Relaxed structures: Ir

One point defect at a time was put into pure Ir: Ir vacancy; Ir interstitial; C interstitial. The perfect cell has 27 atoms. Its lattice was held, and the atoms relaxed.

A neutral Ir vacancy in Ir (Fm-3m), 27-atom cell, relaxed in r2SCAN (VASP):
{"group": "Fm-3m", "cell": {"a": 11.561}, "sites": [["Ir", "24e", 0, 0, 0.3306], ["Ir", "32f", 0.167, 0.167, 0.333], ["Ir", "48h", 0, 0.1648, 0.1648]]}

A neutral Ir interstitial in Ir (Fm-3m), 27-atom cell, relaxed in r2SCAN (VASP):
{"group": "Fm-3m", "cell": {"a": 11.561}, "sites": [["Ir", "4a", 0, 0, 0], ["Ir", "4b", 0, 0, 0.5], ["Ir", "24e", 0, 0, 0.3011], ["Ir", "32f", 0.1647, 0.1647, 0.3353], ["Ir", "48h", 0, 0.1691, 0.1691]]}

A neutral C interstitial in Ir (Fm-3m), 27-atom cell, relaxed in r2SCAN (VASP):
{"group": "Fm-3m", "cell": {"a": 11.561}, "sites": [["C", "4b", 0, 0, 0.5], ["Ir", "4a", 0, 0, 0], ["Ir", "24e", 0, 0, 0.3236], ["Ir", "32f", 0.1678, 0.1678, 0.3322], ["Ir", "48h", 0, 0.1669, 0.1669]]}
